Relaxed structures: Cu2SiTe3

One point defect at a time was put into Cu2SiTe3: Cu-on-Si antisite; Si-on-Te antisite (next to 2 Cu and 2 Si). The perfect cell has 30 atoms. Its lattice was held, and the atoms relaxed.

A neutral Cu-on-Si antisite in Cu2SiTe3 (Cm), 30-atom cell, relaxed in r2SCAN:
30
Lattice="6.347 -6.2501 2.9526 -6.347 -6.2501 -2.9526 8.4627 0 -5.9052" pbc="T T T"
Te 4.237 -6.25 -7.433
Cu 4.28 -8.316 -5.914
Cu 4.28 -4.184 -5.914
Te 6.382 -8.386 -4.472
Te 10.585 -8.363 -4.483
Te 2.124 -8.344 -4.529
Te 2.124 -4.156 -4.529
Te 6.382 -4.114 -4.472
Te 10.585 -4.137 -4.483
Si -2.175 -6.25 -3.065
Si 2.128 -6.25 -3.111
Si 6.357 -6.25 -3.11
Si 10.609 -6.25 -3.061
Cu 2.056 -10.376 -2.967
Cu 2.056 -2.124 -2.967
Cu 6.311 -10.457 -2.948
Cu 6.311 -2.043 -2.948
Te -0.006 -10.424 -1.524
Te 4.191 -10.397 -1.54
Te 0.004 -6.25 -1.516
Te 4.238 -6.25 -1.483
Te 8.451 -6.25 -1.492
Te 12.679 -6.25 -1.543
Te -0.006 -2.076 -1.524
Te 4.191 -2.103 -1.54
Cu 0.019 -8.361 -0.049
Cu 4.261 -8.373 0.009
Cu 0.019 -4.139 -0.049
Cu 4.261 -4.127 0.009
Cu 6.353 -6.25 2.883

A neutral Cu-on-Si antisite in Cu2SiTe3 (Cm), 30-atom cell, relaxed in PBEsol:
30
Lattice="6.32 -6.2014 2.9164 -6.32 -6.2014 -2.9164 8.4267 0 -5.8328" pbc="T T T"
Te 4.193 -6.201 -7.332
Cu 4.259 -8.248 -5.836
Cu 4.259 -4.155 -5.836
Te 2.115 -8.296 -4.486
Te 2.115 -4.106 -4.486
Te 6.354 -8.341 -4.432
Te 10.538 -8.318 -4.443
Te 6.354 -4.062 -4.432
Te 10.538 -4.085 -4.443
Si 2.118 -6.201 -3.063
Si 6.329 -6.201 -3.066
Si -2.172 -6.201 -3.026
Si 10.568 -6.201 -3.021
Cu 6.289 -10.379 -2.909
Cu 2.052 -10.297 -2.93
Cu 2.052 -2.106 -2.93
Cu 6.289 -2.024 -2.909
Te -0.005 -10.342 -1.509
Te 4.176 -10.299 -1.538
Te -0.005 -6.201 -1.48
Te 8.42 -6.201 -1.453
Te 12.653 -6.201 -1.518
Te -0.005 -2.061 -1.509
Te 4.176 -2.104 -1.538
Te 4.221 -6.201 -1.438
Cu 0.016 -8.292 -0.043
Cu 4.24 -8.306 0.01
Cu 0.016 -4.111 -0.043
Cu 4.24 -4.096 0.01
Cu 6.328 -6.201 2.847

A neutral Si-on-Te antisite (next to 2 Cu and 2 Si) in Cu2SiTe3 (Cm), 30-atom cell, relaxed in r2SCAN:
30
Lattice="6.347 -6.2501 2.9526 -6.347 -6.2501 -2.9526 8.4627 0 -5.9052" pbc="T T T"
Te 4.269 -6.25 -7.414
Cu 4.241 -8.356 -5.904
Cu 4.241 -4.144 -5.904
Te 2.123 -8.336 -4.478
Te 6.351 -8.332 -4.466
Te 10.59 -8.343 -4.511
Te 2.123 -4.164 -4.478
Te 6.351 -4.168 -4.466
Te 10.59 -4.157 -4.511
Si -2.067 -6.25 -3.144
Si 10.521 -6.25 -3.097
Cu 2.122 -10.403 -2.959
Cu 6.34 -10.4 -2.952
Si 2.355 -6.25 -3.012
Si 6.114 -6.25 -2.993
Cu 2.122 -2.097 -2.959
Cu 6.34 -2.101 -2.952
Te 0.056 -6.25 -1.551
Te -0.021 -10.397 -1.544
Te 4.23 -10.302 -1.519
Si 4.225 -6.25 -1.489
Te 8.399 -6.25 -1.505
Te 12.673 -6.25 -1.488
Te 4.23 -2.198 -1.519
Te -0.021 -2.103 -1.544
Cu 4.232 -8.096 -0.094
Cu 4.232 -4.404 -0.094
Cu -0.011 -8.317 -0.012
Cu -0.011 -4.184 -0.012
Si 6.354 -6.25 2.806

A neutral Si-on-Te antisite (next to 2 Cu and 2 Si) in Cu2SiTe3 (Cm), 30-atom cell, relaxed in PBEsol:
30
Lattice="6.32 -6.2014 2.9164 -6.32 -6.2014 -2.9164 8.4267 0 -5.8328" pbc="T T T"
Te 4.259 -6.201 -7.309
Cu 4.224 -8.288 -5.832
Cu 4.224 -4.115 -5.832
Te 10.544 -8.296 -4.47
Te 10.544 -4.107 -4.47
Te 2.113 -8.285 -4.439
Te 6.327 -8.28 -4.427
Te 2.113 -4.118 -4.439
Te 6.327 -4.123 -4.427
Si -2.056 -6.201 -3.111
Si 10.473 -6.201 -3.05
Si 2.354 -6.201 -2.967
Cu 2.111 -10.323 -2.922
Cu 6.312 -10.318 -2.916
Si 6.077 -6.201 -2.947
Cu 2.111 -2.08 -2.922
Cu 6.312 -2.085 -2.916
Te -0.021 -10.297 -1.54
Te 4.211 -10.196 -1.517
Te 0.063 -6.201 -1.526
Te 8.35 -6.201 -1.472
Te 12.616 -6.201 -1.451
Te 4.211 -2.206 -1.517
Te -0.021 -2.106 -1.54
Si 4.206 -6.201 -1.435
Cu 4.213 -8.056 -0.072
Cu 4.213 -4.346 -0.072
Cu -0.008 -8.249 -0.014
Cu -0.008 -4.154 -0.014
Si 6.328 -6.201 2.782
